Relaxed structures: Li2TaBiO6

Biaxial strain was applied to Li2TaBiO6 in the (0001) plane. Positive strain is tensile. The atoms and the rest of the lattice relaxed, so that the only stress is the imposed one.

Li2TaBiO6 (R3), relaxed in r2SCAN+rVV10 (our DFT code):
{"group": "R3", "cell": {"a": 5.191, "c": 13.969}, "sites": [["Bi", "3a", 0, 0, 0.7133], ["Li", "3a", 0, 0, 0.4963], ["Li", "3a", 0, 0, 0.9999], ["O", "9b", 0.0306, 0.3375, 0.2825], ["O", "9b", 0.0381, 0.6762, 0.7862], ["Ta", "3a", 0, 0, 0.2131]]}

Li2TaBiO6 (R3), relaxed in MS1 (VASP):
{"group": "R3", "cell": {"a": 5.226, "c": 14.083}, "sites": [["Bi", "3a", 0, 0, 0.7141], ["Li", "3a", 0, 0, 0.4972], ["Li", "3a", 0, 0, 0.9982], ["O", "9b", 0.0298, 0.3359, 0.282], ["O", "9b", 0.0375, 0.6735, 0.7865], ["Ta", "3a", 0, 0, 0.2135]]}

Li2TaBiO6 (R3), +0.5% biaxial strain in the (0001) plane, relaxed in r2SCAN (our DFT code):
{"group": "R3", "cell": {"a": 5.238, "c": 13.963}, "sites": [["Bi", "3a", 0, 0, 0.2867], ["Li", "3a", 0, 0, 0.001], ["Li", "3a", 0, 0, 0.5058], ["O", "9b", 0.0028, 0.3668, 0.0504], ["O", "9b", 0.0136, 0.7079, 0.88], ["Ta", "3a", 0, 0, 0.7868]]}

Li2TaBiO6 (R3), +0.5% biaxial strain in the (0001) plane, relaxed in PBEsol (our DFT code):
{"group": "R3", "cell": {"a": 5.247, "c": 13.956}, "sites": [["Bi", "3a", 0, 0, 0.2866], ["Li", "3a", 0, 0, 0.0012], ["Li", "3a", 0, 0, 0.5058], ["O", "9b", 0.0023, 0.3659, 0.0506], ["O", "9b", 0.0124, 0.7081, 0.8798], ["Ta", "3a", 0, 0, 0.7869]]}

Li2TaBiO6 (R3), +0.5% biaxial strain in the (0001) plane, relaxed in r2SCAN+rVV10 (our DFT code):
{"group": "R3", "cell": {"a": 5.217, "c": 13.921}, "sites": [["Bi", "3a", 0, 0, 0.7135], ["Li", "3a", 0, 0, 0.4952], ["Li", "3a", 0, 0, 0.9994], ["O", "9b", 0.0317, 0.337, 0.2827], ["O", "9b", 0.0395, 0.6778, 0.7864], ["Ta", "3a", 0, 0, 0.2132]]}

Li2TaBiO6 (R3), +1% biaxial strain in the (0001) plane, relaxed in r2SCAN (our DFT code):
{"group": "R3", "cell": {"a": 5.264, "c": 13.917}, "sites": [["Bi", "3a", 0, 0, 0.7134], ["Li", "3a", 0, 0, 0.493], ["Li", "3a", 0, 0, 0.9986], ["O", "9b", 0.0346, 0.3356, 0.2832], ["O", "9b", 0.0426, 0.6819, 0.7869], ["Ta", "3a", 0, 0, 0.2133]]}

Li2TaBiO6 (R3), +1% biaxial strain in the (0001) plane, relaxed in PBEsol (our DFT code):
{"group": "R3", "cell": {"a": 5.273, "c": 13.909}, "sites": [["Bi", "3a", 0, 0, 0.2865], ["Li", "3a", 0, 0, 0.0016], ["Li", "3a", 0, 0, 0.507], ["O", "9b", 0.0017, 0.367, 0.0503], ["O", "9b", 0.014, 0.7095, 0.8796], ["Ta", "3a", 0, 0, 0.7868]]}

Li2TaBiO6 (R3), +1% biaxial strain in the (0001) plane, relaxed in r2SCAN+rVV10 (our DFT code):
{"group": "R3", "cell": {"a": 5.243, "c": 13.875}, "sites": [["Bi", "3a", 0, 0, 0.7136], ["Li", "3a", 0, 0, 0.494], ["Li", "3a", 0, 0, 0.9989], ["O", "9b", 0.0329, 0.3365, 0.283], ["O", "9b", 0.0409, 0.6794, 0.7866], ["Ta", "3a", 0, 0, 0.2134]]}

Li2TaBiO6 (R3), +1.5% biaxial strain in the (0001) plane, relaxed in r2SCAN (our DFT code):
{"group": "R3", "cell": {"a": 5.29, "c": 13.872}, "sites": [["Bi", "3a", 0, 0, 0.2865], ["Li", "3a", 0, 0, 0.0018], ["Li", "3a", 0, 0, 0.5081], ["O", "9b", 0.0017, 0.3692, 0.0499], ["O", "9b", 0.0168, 0.7107, 0.8797], ["Ta", "3a", 0, 0, 0.7865]]}

Li2TaBiO6 (R3), +1.5% biaxial strain in the (0001) plane, relaxed in PBEsol (our DFT code):
{"group": "R3", "cell": {"a": 5.299, "c": 13.862}, "sites": [["Bi", "3a", 0, 0, 0.7136], ["Li", "3a", 0, 0, 0.4918], ["Li", "3a", 0, 0, 0.9981], ["O", "9b", 0.0348, 0.3344, 0.2833], ["O", "9b", 0.0443, 0.6823, 0.7873], ["Ta", "3a", 0, 0, 0.2134]]}

Li2TaBiO6 (R3), +1.5% biaxial strain in the (0001) plane, relaxed in r2SCAN+rVV10 (our DFT code):
{"group": "R3", "cell": {"a": 5.269, "c": 13.829}, "sites": [["Bi", "3a", 0, 0, 0.2863], ["Li", "3a", 0, 0, 0.0015], ["Li", "3a", 0, 0, 0.5071], ["O", "9b", 0.0026, 0.3674, 0.0501], ["O", "9b", 0.0143, 0.7089, 0.8799], ["Ta", "3a", 0, 0, 0.7864]]}

Li2TaBiO6 (R3), +1.5% biaxial strain in the (0001) plane, other dimensions held, relaxed in r2SCAN (our DFT code):
{"group": "R3", "cell": {"a": 5.29, "c": 14.01}, "sites": [["Bi", "3a", 0, 0, 0.2868], ["Li", "3a", 0, 0, 0.0017], ["Li", "3a", 0, 0, 0.5077], ["O", "9b", 0.0013, 0.3702, 0.05], ["O", "9b", 0.0181, 0.7115, 0.8795], ["Ta", "3a", 0, 0, 0.7868]]}

Li2TaBiO6 (R3), +1.5% biaxial strain in the (0001) plane, other dimensions held, relaxed in PBEsol (our DFT code):
{"group": "R3", "cell": {"a": 5.299, "c": 14.003}, "sites": [["Bi", "3a", 0, 0, 0.7133], ["Li", "3a", 0, 0, 0.4922], ["Li", "3a", 0, 0, 0.998], ["O", "9b", 0.0359, 0.334, 0.2832], ["O", "9b", 0.045, 0.6836, 0.7874], ["Ta", "3a", 0, 0, 0.2131]]}

Li2TaBiO6 (R3), +1.5% biaxial strain in the (0001) plane, other dimensions held, relaxed in r2SCAN+rVV10 (our DFT code):
{"group": "R3", "cell": {"a": 5.269, "c": 13.968}, "sites": [["Bi", "3a", 0, 0, 0.2866], ["Li", "3a", 0, 0, 0.0015], ["Li", "3a", 0, 0, 0.5068], ["O", "9b", 0.0021, 0.3684, 0.0502], ["O", "9b", 0.0157, 0.7096, 0.8798], ["Ta", "3a", 0, 0, 0.7867]]}
